Relaxed structures: Li2ZnSnSe4

In Li2ZnSnSe4, one Li atom in 8 (site 1 of 2) was replaced by Na, Ag or Pb. All runs used one cell of 32 atoms, in which the atoms and the lattice relaxed.

Li2ZnSnSe4 (Pc), relaxed in HSE06:
{"group": "Pc", "cell": {"a": 6.738, "b": 7.084, "c": 10.746, "beta": 128.77}, "sites": [["Li", "2a", 0.2482, 0.3343, 0.7541], ["Li", "2a", 0.9956, 0.1591, 0.9995], ["Se", "2a", 0.1137, 0.1815, 0.4982], ["Se", "2a", 0.3757, 0.3283, 0.2512], ["Se", "2a", 0.6214, 0.1653, 0.0065], ["Se", "2a", 0.8631, 0.344, 0.7493], ["Sn", "2a", 0.4944, 0.1731, 0.5018], ["Zn", "2a", 0.7424, 0.3247, 0.2497]]}

Li2ZnSnSe4 (Pc), relaxed in PBEsol:
{"group": "Pc", "cell": {"a": 6.684, "b": 7.024, "c": 10.661, "beta": 128.77}, "sites": [["Li", "2a", 0.2493, 0.335, 0.7552], ["Li", "2a", 0.9953, 0.1583, 0.9985], ["Se", "2a", 0.1096, 0.1833, 0.4983], ["Se", "2a", 0.3739, 0.3293, 0.248], ["Se", "2a", 0.6239, 0.1694, 0.0072], ["Se", "2a", 0.8667, 0.3462, 0.7517], ["Sn", "2a", 0.4943, 0.1728, 0.5016], ["Zn", "2a", 0.7417, 0.3248, 0.2497]]}

Li2ZnSnSe4 (Pc), relaxed in r2SCAN:
{"group": "Pc", "cell": {"a": 6.733, "b": 7.068, "c": 10.736, "beta": 128.8}, "sites": [["Li", "2a", 0.2483, 0.3349, 0.7542], ["Li", "2a", 0.9951, 0.1597, 0.9992], ["Se", "2a", 0.1115, 0.1822, 0.4973], ["Se", "2a", 0.3769, 0.328, 0.2505], ["Se", "2a", 0.6224, 0.1672, 0.0075], ["Se", "2a", 0.8639, 0.3456, 0.7499], ["Sn", "2a", 0.4943, 0.173, 0.5019], ["Zn", "2a", 0.7422, 0.3248, 0.2498]]}

Li2ZnSnSe4 (Pc), relaxed in HISS:
{"group": "Pc", "cell": {"a": 6.705, "b": 7.044, "c": 10.698, "beta": 128.75}, "sites": [["Li", "2a", 0.2483, 0.3338, 0.754], ["Li", "2a", 0.9955, 0.1601, 0.9994], ["Se", "2a", 0.1139, 0.1816, 0.4974], ["Se", "2a", 0.3773, 0.3277, 0.2523], ["Se", "2a", 0.6214, 0.1645, 0.0073], ["Se", "2a", 0.8614, 0.3442, 0.7482], ["Sn", "2a", 0.4943, 0.1733, 0.5018], ["Zn", "2a", 0.7424, 0.3247, 0.2498]]}

Na substituting for Li (site 1 of 2) in Li2ZnSnSe4 (Pc), 1 in 8, relaxed in HSE06:
32
Lattice="6.7741 7.1049 -0.002 -6.7691 7.1001 0.0028 -6.7672 -0.0019 8.504" pbc="T T T"
Na -0.044 1.207 0.023
Se -0.755 5.744 0.032
Li 0.069 8.179 0.004
Li -3.433 2.374 2.12
Se -4.23 4.805 2.099
Se 2.53 4.765 2.105
Li -3.28 9.482 2.119
Se -0.705 9.517 2.096
Zn 0.058 11.883 2.13
Zn 0.054 4.831 2.175
Se -0.886 2.549 2.325
Se -7.546 5.934 4.163
Se -0.771 5.959 4.209
Sn 0.059 8.353 4.21
Se -4.17 1.284 4.296
Li -3.357 5.971 4.256
Sn -6.73 8.337 4.273
Se -4.188 8.396 4.262
Li -3.358 13.062 4.258
Se -0.904 9.567 6.191
Li -6.713 4.79 6.302
Zn -3.372 9.414 6.344
Li -6.729 11.794 6.316
Zn -3.29 2.299 6.37
Se -4.155 4.637 6.379
Se -7.576 9.388 6.407
Se -4.156 11.78 6.413
Se -4.098 8.252 8.423
Sn -3.351 5.819 8.478
Sn -10.066 5.861 8.493
Se -10.768 8.29 8.462
Se -7.597 12.726 8.503

Na substituting for Li (site 1 of 2) in Li2ZnSnSe4 (Pc), 1 in 8, relaxed in PBEsol:
32
Lattice="6.717 7.0436 -0.0057 -6.7083 7.0353 0.0039 -6.7113 -0.0052 8.4502" pbc="T T T"
Na -0.069 1.186 0.038
Se -0.719 5.675 0.031
Li 0.078 8.092 0.013
Li -3.429 2.353 2.096
Se 2.5 4.714 2.111
Se -4.199 4.763 2.113
Li -3.238 9.4 2.1
Se -0.691 9.444 2.061
Zn 0.068 11.777 2.117
Zn 0.059 4.789 2.159
Se -0.908 2.552 2.309
Se -7.492 5.848 4.127
Li -3.331 5.922 4.238
Se -0.775 5.88 4.171
Sn -6.675 8.26 4.248
Se -4.124 8.334 4.23
Sn 0.064 8.279 4.187
Li -3.334 12.939 4.236
Se -4.099 1.279 4.272
Se -0.906 9.504 6.167
Zn -3.252 2.275 6.33
Se -4.123 4.576 6.313
Li -6.649 4.758 6.252
Zn -3.34 9.333 6.297
Li -6.673 11.678 6.251
Se -7.512 9.302 6.399
Se -4.13 11.662 6.354
Sn -9.981 5.813 8.441
Sn -3.323 5.762 8.419
Se -10.688 8.249 8.405
Se -4.066 8.205 8.353
Se -7.502 12.572 8.441

Na substituting for Li (site 1 of 2) in Li2ZnSnSe4 (Pc), 1 in 8, relaxed in r2SCAN:
32
Lattice="6.7659 7.0883 -0.0032 -6.7602 7.0829 0.0045 -6.7605 -0.0019 8.4936" pbc="T T T"
Na -0.051 1.203 0.027
Se -0.747 5.728 0.04
Li 0.075 8.165 0.009
Se -0.816 12.693 0.006
Li -3.429 2.372 2.116
Se -4.237 4.796 2.104
Se 2.516 4.758 2.107
Li -3.279 9.462 2.115
Se -0.705 9.504 2.091
Zn 0.059 11.853 2.127
Zn 0.056 4.82 2.17
Se -0.884 2.553 2.315
Se -7.536 5.906 4.149
Se -0.77 5.932 4.195
Sn 0.062 8.332 4.206
Se -4.153 1.286 4.298
Li -3.352 5.953 4.253
Sn -6.721 8.315 4.267
Se -4.172 8.381 4.264
Li -3.353 13.024 4.256
Se -0.913 9.541 6.192
Li -6.705 4.777 6.296
Zn -3.365 9.395 6.335
Li -6.723 11.761 6.306
Zn -3.286 2.294 6.363
Se -4.149 4.615 6.364
Se -7.579 9.36 6.405
Se -4.153 11.741 6.4
Se -4.09 8.248 8.402
Se -10.767 8.285 8.443
Sn -3.346 5.807 8.465
Sn -10.057 5.85 8.483

Na substituting for Li (site 1 of 2) in Li2ZnSnSe4 (Pc), 1 in 8, relaxed in HISS:
32
Lattice="6.7381 7.0632 -0.0026 -6.7343 7.0595 0.0032 -6.7325 -0.0015 8.4716" pbc="T T T"
Na -0.047 1.212 0.023
Se -0.759 5.708 0.039
Li 0.069 8.139 0.005
Se -0.831 12.657 0.004
Li -3.417 2.356 2.112
Se 2.513 4.742 2.086
Se -4.211 4.781 2.082
Li -3.266 9.423 2.111
Se -0.697 9.464 2.096
Zn 0.057 11.815 2.118
Zn 0.053 4.803 2.166
Se -0.878 2.536 2.327
Se -7.502 5.905 4.138
Li -3.34 5.928 4.24
Se -0.762 5.931 4.186
Sn 0.06 8.306 4.192
Li -3.343 12.977 4.242
Se -4.154 1.278 4.287
Sn -6.695 8.29 4.257
Se -4.173 8.348 4.252
Se -0.903 9.508 6.157
Zn -3.275 2.284 6.347
Li -6.68 4.768 6.278
Zn -3.354 9.359 6.318
Li -6.697 11.73 6.293
Se -4.129 4.608 6.365
Se -7.541 9.328 6.375
Se -4.131 11.709 6.398
Sn -3.333 5.785 8.445
Se -10.71 8.237 8.424
Se -4.07 8.2 8.382
Sn -10.014 5.826 8.461

Ag substituting for Li (site 1 of 2) in Li2ZnSnSe4 (Pc), 1 in 8, relaxed in HSE06:
32
Lattice="6.7704 7.0967 -0.0014 -6.7606 7.0873 -0.0021 -6.7578 -0.0067 8.4097" pbc="T T T"
Ag 0.056 1.131 0.013
Se -0.769 5.782 0.017
Li 0.031 8.205 -0.001
Se -0.805 12.805 0.002
Li -3.382 2.362 2.071
Se -4.224 4.773 2.083
Zn 0.057 4.799 2.114
Se 2.533 4.764 2.093
Li -3.303 9.476 2.097
Se -0.739 9.524 2.102
Zn 0.062 11.878 2.109
Se -0.816 2.473 2.159
Se -7.537 5.919 4.139
Se -4.17 1.277 4.231
Se -0.774 5.927 4.151
Li -3.349 5.961 4.204
Sn -6.709 8.317 4.191
Sn 0.056 8.322 4.188
Se -4.167 8.375 4.216
Li -3.343 13.048 4.206
Se -0.865 9.468 6.248
Li -6.704 11.802 6.248
Zn -3.305 2.307 6.292
Se -4.15 4.643 6.303
Li -6.707 4.735 6.261
Se -7.584 9.41 6.298
Zn -3.349 9.387 6.304
Se -4.14 11.749 6.32
Se -4.148 8.246 8.346
Sn -3.342 5.841 8.39
Sn -10.068 5.852 8.394
Se -10.81 8.279 8.367

Ag substituting for Li (site 1 of 2) in Li2ZnSnSe4 (Pc), 1 in 8, relaxed in PBEsol:
32
Lattice="6.7141 7.0312 -0.0033 -6.7036 7.0212 -0.003 -6.7018 -0.0087 8.3307" pbc="T T T"
Ag 0.06 1.108 0.018
Se -0.734 5.72 0.012
Li 0.025 8.126 0.003
Se -0.762 12.701 -0.001
Li -3.35 2.342 2.042
Se -0.808 2.451 2.092
Se -4.197 4.719 2.089
Zn 0.06 4.748 2.088
Se 2.501 4.711 2.099
Li -3.275 9.393 2.071
Se -0.744 9.455 2.06
Zn 0.069 11.771 2.086
Se -7.485 5.833 4.095
Se -0.781 5.837 4.102
Sn -6.653 8.238 4.148
Se -4.108 1.272 4.189
Li -3.324 5.908 4.171
Sn 0.052 8.241 4.151
Se -4.102 8.306 4.177
Li -3.317 12.928 4.171
Zn -3.277 2.285 6.232
Se -4.124 4.584 6.222
Li -6.651 4.681 6.195
Zn -3.313 9.298 6.249
Se -0.861 9.372 6.238
Se -4.111 11.621 6.236
Li -6.644 11.693 6.178
Se -7.534 9.335 6.263
Sn -9.986 5.801 8.315
Sn -3.313 5.79 8.312
Se -10.751 8.233 8.284
Se -4.131 8.198 8.263

Ag substituting for Li (site 1 of 2) in Li2ZnSnSe4 (Pc), 1 in 8, relaxed in r2SCAN:
32
Lattice="6.7643 7.0777 -0.0024 -6.7542 7.0682 0 -6.7535 -0.0062 8.3967" pbc="T T T"
Ag 0.062 1.13 0.021
Se -0.758 5.762 0.023
Li 0.034 8.188 0.003
Se -0.793 12.775 0.008
Li -3.379 2.36 2.068
Se -0.815 2.475 2.144
Se -4.234 4.764 2.086
Zn 0.058 4.784 2.108
Se 2.517 4.752 2.095
Li -3.301 9.455 2.096
Se -0.741 9.51 2.093
Zn 0.064 11.847 2.103
Se -7.531 5.889 4.123
Se -0.774 5.896 4.135
Se -4.158 1.278 4.234
Li -3.345 5.941 4.2
Sn -6.703 8.294 4.185
Sn 0.056 8.299 4.182
Se -4.154 8.358 4.219
Li -3.339 13.008 4.202
Li -6.699 11.767 6.239
Zn -3.303 2.303 6.281
Se -4.15 4.62 6.287
Li -6.704 4.716 6.251
Se -7.592 9.383 6.296
Zn -3.343 9.364 6.296
Se -0.875 9.435 6.252
Se -4.139 11.707 6.304
Se -4.144 8.239 8.326
Se -10.808 8.273 8.349
Sn -10.06 5.84 8.381
Sn -3.339 5.827 8.376

Ag substituting for Li (site 1 of 2) in Li2ZnSnSe4 (Pc), 1 in 8, relaxed in HISS:
32
Lattice="6.7363 7.0561 -0.0022 -6.7279 7.0482 -0.0017 -6.7251 -0.0062 8.3764" pbc="T T T"
Ag 0.055 1.135 0.013
Se -0.772 5.747 0.024
Li 0.032 8.164 -0.001
Se -0.81 12.732 0.008
Li -3.367 2.346 2.064
Se 2.516 4.741 2.074
Se -4.208 4.752 2.066
Zn 0.055 4.772 2.106
Li -3.288 9.42 2.088
Se -0.731 9.471 2.101
Zn 0.061 11.81 2.098
Se -0.809 2.463 2.162
Se -7.495 5.892 4.114
Se -0.765 5.9 4.129
Se -4.156 1.271 4.223
Li -3.333 5.921 4.189
Sn -6.677 8.272 4.174
Se -4.155 8.33 4.205
Sn 0.057 8.277 4.171
Li -3.329 12.967 4.19
Li -6.677 4.713 6.236
Se -0.867 9.413 6.211
Li -6.676 11.739 6.226
Zn -3.288 2.294 6.267
Se -4.127 4.614 6.288
Zn -3.333 9.336 6.277
Se -7.551 9.351 6.264
Se -4.118 11.682 6.304
Se -10.749 8.227 8.328
Se -4.122 8.195 8.305
Sn -10.018 5.818 8.361
Sn -3.326 5.807 8.356

Pb substituting for Li (site 1 of 2) in Li2ZnSnSe4 (Pc), 1 in 8, spin-polarized, relaxed in HSE06:
32
Lattice="6.7486 7.1842 0.0232 -6.7652 7.1991 -0.0016 -6.7335 0.0203 8.5756" pbc="T T T"
Pb -0.263 1.345 0.011
Li 0.166 8.215 0.029
Se -0.801 12.813 0.033
Se -0.614 5.779 0.05
Li -3.325 9.621 2.142
Se -0.708 9.617 2.066
Li -3.463 2.43 2.201
Se -4.227 4.822 2.203
Se 2.606 4.85 2.171
Zn 0.143 4.978 2.204
Zn 0.097 11.982 2.239
Se -0.915 2.714 2.579
Se -7.561 6.031 4.197
Li -3.336 6.032 4.249
Se -0.751 6.073 4.242
Sn 0.078 8.457 4.176
Se -4.198 8.435 4.283
Se -4.14 1.292 4.37
Sn -6.732 8.421 4.398
Li -3.391 13.216 4.37
Se -0.943 9.828 6.041
Zn -3.436 9.565 6.319
Li -6.75 11.866 6.334
Se -4.062 4.752 6.413
Li -6.613 4.95 6.353
Se -4.234 11.852 6.379
Zn -3.342 2.368 6.464
Se -7.602 9.435 6.547
Sn -10.041 5.924 8.539
Se -3.912 8.373 8.495
Se -10.903 8.534 8.549
Sn -3.326 5.884 8.562

Pb substituting for Li (site 1 of 2) in Li2ZnSnSe4 (Pc), 1 in 8, spin-polarized, relaxed in PBEsol (doubtful):
32
Lattice="6.6771 7.1544 0.0007 -6.6543 7.1322 0.0195 -6.6701 0.0009 8.5043" pbc="T T T"
Pb -0.316 1.26 0.027
Li 0.227 8.196 0.046
Se -0.734 12.649 0.022
Se -0.608 5.784 0.056
Se -0.673 9.585 2.03
Li -3.252 9.523 2.112
Li -3.465 2.401 2.153
Se 2.547 4.775 2.213
Zn 0.131 4.937 2.189
Zn 0.126 11.915 2.216
Se -4.144 4.801 2.253
Se -0.953 2.731 2.523
Sn 0.098 8.402 4.146
Se -7.465 5.957 4.157
Se -0.758 6.016 4.198
Se -4.037 1.257 4.314
Li -3.287 6.02 4.265
Se -4.086 8.399 4.255
Li -3.316 13.126 4.314
Sn -6.63 8.358 4.358
Se -0.913 9.79 6.025
Se -4.046 4.651 6.274
Li -6.547 4.923 6.302
Zn -3.365 9.514 6.277
Li -6.649 11.774 6.257
Se -4.137 11.802 6.311
Zn -3.288 2.324 6.379
Se -7.48 9.375 6.527
Se -3.831 8.34 8.401
Sn -9.937 5.841 8.507
Sn -3.342 5.784 8.477
Se -10.743 8.396 8.458

Pb substituting for Li (site 1 of 2) in Li2ZnSnSe4 (Pc), 1 in 8, spin-polarized, relaxed in r2SCAN:
32
Lattice="6.7425 7.1707 0.0266 -6.7596 7.186 -0.0009 -6.726 0.0229 8.5522" pbc="T T T"
Pb -0.267 1.351 0.019
Li 0.17 8.195 0.038
Se -0.79 12.783 0.037
Se -0.609 5.752 0.058
Li -3.314 9.609 2.148
Se -0.702 9.611 2.057
Li -3.463 2.427 2.188
Se -4.231 4.822 2.189
Se 2.593 4.843 2.181
Zn 0.146 4.968 2.204
Zn 0.1 11.962 2.226
Se -0.919 2.732 2.58
Se -7.553 6.008 4.169
Li -3.329 6.02 4.236
Se -0.751 6.055 4.226
Sn 0.082 8.444 4.173
Se -4.182 8.423 4.284
Se -4.123 1.295 4.37
Sn -6.723 8.403 4.387
Li -3.385 13.191 4.366
Se -0.956 9.82 6.033
Li -6.604 4.942 6.331
Zn -3.43 9.548 6.308
Li -6.756 11.837 6.314
Zn -3.336 2.366 6.449
Se -4.055 4.732 6.383
Se -4.239 11.819 6.359
Se -7.608 9.406 6.544
Sn -10.032 5.924 8.505
Sn -3.322 5.872 8.54
Se -3.909 8.37 8.467
Se -10.891 8.542 8.529

Pb substituting for Li (site 1 of 2) in Li2ZnSnSe4 (Pc), 1 in 8, spin-polarized, relaxed in HISS:
32
Lattice="6.7033 7.1359 0.032 -6.7369 7.1668 -0.007 -6.6878 0.0302 8.5376" pbc="T T T"
Pb -0.277 1.372 0.017
Li 0.15 8.151 0.035
Se -0.81 12.765 0.036
Se -0.625 5.71 0.061
Li -3.315 9.572 2.137
Se -0.702 9.565 2.061
Li -3.442 2.42 2.183
Se -4.202 4.811 2.155
Se 2.591 4.829 2.16
Zn 0.143 4.942 2.209
Zn 0.088 11.921 2.216
Se -0.905 2.7 2.601
Se -7.514 6.005 4.162
Li -3.317 5.996 4.218
Se -0.741 6.048 4.224
Sn 0.076 8.416 4.158
Se -4.186 8.392 4.275
Se -4.119 1.301 4.357
Sn -6.7 8.378 4.388
Li -3.384 13.142 4.361
Se -0.942 9.771 6.005
Li -6.574 4.932 6.317
Zn -3.414 9.508 6.294
Li -6.731 11.803 6.313
Zn -3.329 2.364 6.443
Se -4.027 4.736 6.396
Se -4.22 11.777 6.371
Se -7.577 9.368 6.525
Sn -9.982 5.922 8.48
Sn -3.298 5.858 8.529
Se -3.891 8.323 8.456
Se -10.872 8.522 8.512
